Relaxed structures: Zn4S3Se

In Zn4S3Se, one Se atom in 6 was replaced by Br, Te or Bi. All runs used one cell of 48 atoms, in which the atoms and the lattice relaxed.

Zn4S3Se (P63mc), relaxed in r2SCAN:
{"group": "P6_3mc", "cell": {"a": 3.857, "c": 25.246}, "sites": [["S", "2a", 0, 0, 0.4061], ["S", "2b", "1/3", "2/3", 0.0285], ["S", "2b", "1/3", "2/3", 0.2838], ["Se", "2b", "1/3", "2/3", 0.6568], ["Zn", "2a", 0, 0, 0.4987], ["Zn", "2b", "1/3", "2/3", 0.1206], ["Zn", "2b", "1/3", "2/3", 0.3763], ["Zn", "2b", "1/3", "2/3", 0.754]]}

Zn4S3Se (P63mc), relaxed in PBEsol:
{"group": "P6_3mc", "cell": {"a": 3.834, "c": 25.099}, "sites": [["S", "2a", 0, 0, 0.4061], ["S", "2b", "1/3", "2/3", 0.0284], ["S", "2b", "1/3", "2/3", 0.2838], ["Se", "2b", "1/3", "2/3", 0.6569], ["Zn", "2a", 0, 0, 0.4987], ["Zn", "2b", "1/3", "2/3", 0.1204], ["Zn", "2b", "1/3", "2/3", 0.3764], ["Zn", "2b", "1/3", "2/3", 0.7541]]}

Zn4S3Se (P63mc), relaxed in r2SCAN+rVV10:
{"group": "P6_3mc", "cell": {"a": 3.841, "c": 25.148}, "sites": [["S", "2a", 0, 0, 0.0939], ["S", "2b", "1/3", "2/3", 0.2162], ["S", "2b", "1/3", "2/3", 0.4716], ["Se", "2b", "1/3", "2/3", 0.8431], ["Zn", "2a", 0, 0, 0.0013], ["Zn", "2b", "1/3", "2/3", 0.1237], ["Zn", "2b", "1/3", "2/3", 0.3795], ["Zn", "2b", "1/3", "2/3", 0.746]]}

Br substituting for Se in Zn4S3Se (P63mc), 1 in 6, relaxed in r2SCAN:
{"group": "P31m", "cell": {"a": 6.708, "c": 25.473}, "sites": [["Br", "1a", 0, 0, 0.3428], ["S", "1a", 0, 0, 0.7176], ["S", "1a", 0, 0, 0.9705], ["S", "2b", "1/3", "2/3", 0.7176], ["S", "2b", "1/3", "2/3", 0.9706], ["S", "3c", 0, 0.3326, 0.0919], ["S", "3c", 0, 0.3333, 0.5961], ["S", "3c", 0, 0.6641, 0.2137], ["S", "3c", 0, 0.668, 0.474], ["Se", "2b", "1/3", "2/3", 0.3418], ["Se", "3c", 0, 0.6666, 0.8435], ["Zn", "1a", 0, 0, 0.2338], ["Zn", "1a", 0, 0, 0.626], ["Zn", "1a", 0, 0, 0.879], ["Zn", "2b", "1/3", "2/3", 0.2427], ["Zn", "2b", "1/3", "2/3", 0.626], ["Zn", "2b", "1/3", "2/3", 0.8791], ["Zn", "3c", 0, 0.3332, 0.9995], ["Zn", "3c", 0, 0.3348, 0.5048], ["Zn", "3c", 0, 0.6415, 0.3843], ["Zn", "3c", 0, 0.6652, 0.1205], ["Zn", "3c", 0, 0.6667, 0.747]]}

Br substituting for Se in Zn4S3Se (P63mc), 1 in 6, relaxed in PBEsol:
{"group": "P31m", "cell": {"a": 6.666, "c": 25.303}, "sites": [["Br", "1a", 0, 0, 0.3426], ["S", "1a", 0, 0, 0.7174], ["S", "1a", 0, 0, 0.9707], ["S", "2b", "1/3", "2/3", 0.7174], ["S", "2b", "1/3", "2/3", 0.9708], ["S", "3c", 0, 0.3326, 0.0921], ["S", "3c", 0, 0.3334, 0.596], ["S", "3c", 0, 0.664, 0.214], ["S", "3c", 0, 0.6682, 0.474], ["Se", "2b", "1/3", "2/3", 0.3417], ["Se", "3c", 0, 0.6666, 0.8434], ["Zn", "1a", 0, 0, 0.2345], ["Zn", "1a", 0, 0, 0.6258], ["Zn", "1a", 0, 0, 0.8792], ["Zn", "2b", "1/3", "2/3", 0.2428], ["Zn", "2b", "1/3", "2/3", 0.6258], ["Zn", "2b", "1/3", "2/3", 0.8793], ["Zn", "3c", 0, 0.3332, 0.9996], ["Zn", "3c", 0, 0.335, 0.5046], ["Zn", "3c", 0, 0.6434, 0.3842], ["Zn", "3c", 0, 0.6653, 0.1206], ["Zn", "3c", 0, 0.6667, 0.7467]]}

Br substituting for Se in Zn4S3Se (P63mc), 1 in 6, relaxed in r2SCAN+rVV10:
{"group": "P31m", "cell": {"a": 6.679, "c": 25.366}, "sites": [["Br", "1a", 0, 0, 0.3424], ["S", "1a", 0, 0, 0.7176], ["S", "1a", 0, 0, 0.9706], ["S", "2b", "1/3", "2/3", 0.7176], ["S", "2b", "1/3", "2/3", 0.9707], ["S", "3c", 0, 0.3325, 0.092], ["S", "3c", 0, 0.3334, 0.5961], ["S", "3c", 0, 0.6641, 0.2138], ["S", "3c", 0, 0.6682, 0.474], ["Se", "2b", "1/3", "2/3", 0.3416], ["Se", "3c", 0, 0.6666, 0.8434], ["Zn", "1a", 0, 0, 0.2343], ["Zn", "1a", 0, 0, 0.6259], ["Zn", "1a", 0, 0, 0.8791], ["Zn", "2b", "1/3", "2/3", 0.2427], ["Zn", "2b", "1/3", "2/3", 0.6259], ["Zn", "2b", "1/3", "2/3", 0.8792], ["Zn", "3c", 0, 0.3332, 0.9996], ["Zn", "3c", 0, 0.335, 0.5047], ["Zn", "3c", 0, 0.6424, 0.3842], ["Zn", "3c", 0, 0.6652, 0.1206], ["Zn", "3c", 0, 0.6667, 0.7469]]}

Te substituting for Se in Zn4S3Se (P63mc), 1 in 6, relaxed in r2SCAN:
{"group": "P31m", "cell": {"a": 6.705, "c": 25.337}, "sites": [["S", "1a", 0, 0, 0.7172], ["S", "1a", 0, 0, 0.9707], ["S", "2b", "1/3", "2/3", 0.7168], ["S", "2b", "1/3", "2/3", 0.9709], ["S", "3c", 0, 0.3322, 0.0925], ["S", "3c", 0, 0.3327, 0.5953], ["S", "3c", 0, 0.6639, 0.2141], ["S", "3c", 0, 0.664, 0.4736], ["Se", "2b", "1/3", "2/3", 0.3428], ["Se", "3c", 0, 0.6665, 0.8433], ["Te", "1a", 0, 0, 0.3431], ["Zn", "1a", 0, 0, 0.2407], ["Zn", "1a", 0, 0, 0.625], ["Zn", "1a", 0, 0, 0.8789], ["Zn", "2b", "1/3", "2/3", 0.245], ["Zn", "2b", "1/3", "2/3", 0.6246], ["Zn", "2b", "1/3", "2/3", 0.8791], ["Zn", "3c", 0, 0.332, 0.503], ["Zn", "3c", 0, 0.333, 0.0002], ["Zn", "3c", 0, 0.6495, 0.3821], ["Zn", "3c", 0, 0.6649, 0.1219], ["Zn", "3c", 0, 0.6664, 0.7463]]}

Te substituting for Se in Zn4S3Se (P63mc), 1 in 6, relaxed in PBEsol:
{"group": "P31m", "cell": {"a": 6.662, "c": 25.189}, "sites": [["S", "1a", 0, 0, 0.7171], ["S", "1a", 0, 0, 0.9708], ["S", "2b", "1/3", "2/3", 0.7168], ["S", "2b", "1/3", "2/3", 0.971], ["S", "3c", 0, 0.3322, 0.0925], ["S", "3c", 0, 0.3327, 0.5953], ["S", "3c", 0, 0.6639, 0.2141], ["S", "3c", 0, 0.6642, 0.4737], ["Se", "2b", "1/3", "2/3", 0.3426], ["Se", "3c", 0, 0.6664, 0.8432], ["Te", "1a", 0, 0, 0.343], ["Zn", "1a", 0, 0, 0.2406], ["Zn", "1a", 0, 0, 0.625], ["Zn", "1a", 0, 0, 0.879], ["Zn", "2b", "1/3", "2/3", 0.2449], ["Zn", "2b", "1/3", "2/3", 0.6245], ["Zn", "2b", "1/3", "2/3", 0.8793], ["Zn", "3c", 0, 0.332, 0.503], ["Zn", "3c", 0, 0.333, 0.0003], ["Zn", "3c", 0, 0.6494, 0.3822], ["Zn", "3c", 0, 0.6649, 0.1219], ["Zn", "3c", 0, 0.6664, 0.7462]]}

Te substituting for Se in Zn4S3Se (P63mc), 1 in 6, relaxed in r2SCAN+rVV10:
{"group": "P31m", "cell": {"a": 6.677, "c": 25.237}, "sites": [["S", "1a", 0, 0, 0.7172], ["S", "1a", 0, 0, 0.9707], ["S", "2b", "1/3", "2/3", 0.7168], ["S", "2b", "1/3", "2/3", 0.971], ["S", "3c", 0, 0.3321, 0.0925], ["S", "3c", 0, 0.3326, 0.5953], ["S", "3c", 0, 0.6638, 0.2141], ["S", "3c", 0, 0.664, 0.4737], ["Se", "2b", "1/3", "2/3", 0.3427], ["Se", "3c", 0, 0.6664, 0.8432], ["Te", "1a", 0, 0, 0.3431], ["Zn", "1a", 0, 0, 0.2406], ["Zn", "1a", 0, 0, 0.625], ["Zn", "1a", 0, 0, 0.8789], ["Zn", "2b", "1/3", "2/3", 0.245], ["Zn", "2b", "1/3", "2/3", 0.6245], ["Zn", "2b", "1/3", "2/3", 0.8792], ["Zn", "3c", 0, 0.3319, 0.503], ["Zn", "3c", 0, 0.333, 0.0002], ["Zn", "3c", 0, 0.6493, 0.3821], ["Zn", "3c", 0, 0.6648, 0.1219], ["Zn", "3c", 0, 0.6664, 0.7463]]}

Bi substituting for Se in Zn4S3Se (P63mc), 1 in 6, spin-polarized, relaxed in r2SCAN:
{"group": "P31m", "cell": {"a": 6.691, "c": 25.514}, "sites": [["Bi", "1a", 0, 0, 0.3398], ["S", "1a", 0, 0, 0.7179], ["S", "1a", 0, 0, 0.9697], ["S", "2b", "1/3", "2/3", 0.7174], ["S", "2b", "1/3", "2/3", 0.9701], ["S", "3c", 0, 0.3311, 0.0909], ["S", "3c", 0, 0.3323, 0.5966], ["S", "3c", 0, 0.6613, 0.2119], ["S", "3c", 0, 0.6626, 0.4756], ["Se", "2b", "1/3", "2/3", 0.3428], ["Se", "3c", 0, 0.6663, 0.8431], ["Zn", "1a", 0, 0, 0.2376], ["Zn", "1a", 0, 0, 0.6265], ["Zn", "1a", 0, 0, 0.8786], ["Zn", "2b", "1/3", "2/3", 0.2435], ["Zn", "2b", "1/3", "2/3", 0.6258], ["Zn", "2b", "1/3", "2/3", 0.879], ["Zn", "3c", 0, 0.331, 0.505], ["Zn", "3c", 0, 0.3327, 0.9994], ["Zn", "3c", 0, 0.65, 0.3848], ["Zn", "3c", 0, 0.6632, 0.1204], ["Zn", "3c", 0, 0.6662, 0.747]]}

Bi substituting for Se in Zn4S3Se (P63mc), 1 in 6, spin-polarized, relaxed in PBEsol:
{"group": "P31m", "cell": {"a": 6.648, "c": 25.372}, "sites": [["Bi", "1a", 0, 0, 0.3395], ["S", "1a", 0, 0, 0.7179], ["S", "1a", 0, 0, 0.9697], ["S", "2b", "1/3", "2/3", 0.7173], ["S", "2b", "1/3", "2/3", 0.9702], ["S", "3c", 0, 0.3309, 0.0909], ["S", "3c", 0, 0.3323, 0.5966], ["S", "3c", 0, 0.6612, 0.2119], ["S", "3c", 0, 0.6627, 0.4757], ["Se", "2b", "1/3", "2/3", 0.3426], ["Se", "3c", 0, 0.6662, 0.843], ["Zn", "1a", 0, 0, 0.2371], ["Zn", "1a", 0, 0, 0.6265], ["Zn", "1a", 0, 0, 0.8787], ["Zn", "2b", "1/3", "2/3", 0.2436], ["Zn", "2b", "1/3", "2/3", 0.6257], ["Zn", "2b", "1/3", "2/3", 0.8792], ["Zn", "3c", 0, 0.3309, 0.5051], ["Zn", "3c", 0, 0.3327, 0.9994], ["Zn", "3c", 0, 0.6501, 0.385], ["Zn", "3c", 0, 0.6631, 0.1204], ["Zn", "3c", 0, 0.6662, 0.7468]]}

Bi substituting for Se in Zn4S3Se (P63mc), 1 in 6, spin-polarized, relaxed in r2SCAN+rVV10:
{"group": "P31m", "cell": {"a": 6.662, "c": 25.416}, "sites": [["Bi", "1a", 0, 0, 0.3396], ["S", "1a", 0, 0, 0.7179], ["S", "1a", 0, 0, 0.9697], ["S", "2b", "1/3", "2/3", 0.7173], ["S", "2b", "1/3", "2/3", 0.9702], ["S", "3c", 0, 0.331, 0.0909], ["S", "3c", 0, 0.3323, 0.5966], ["S", "3c", 0, 0.6611, 0.212], ["S", "3c", 0, 0.6626, 0.4756], ["Se", "2b", "1/3", "2/3", 0.3427], ["Se", "3c", 0, 0.6662, 0.843], ["Zn", "1a", 0, 0, 0.2374], ["Zn", "1a", 0, 0, 0.6265], ["Zn", "1a", 0, 0, 0.8786], ["Zn", "2b", "1/3", "2/3", 0.2436], ["Zn", "2b", "1/3", "2/3", 0.6258], ["Zn", "2b", "1/3", "2/3", 0.8791], ["Zn", "3c", 0, 0.3307, 0.505], ["Zn", "3c", 0, 0.3327, 0.9994], ["Zn", "3c", 0, 0.6501, 0.3849], ["Zn", "3c", 0, 0.6631, 0.1204], ["Zn", "3c", 0, 0.6662, 0.747]]}
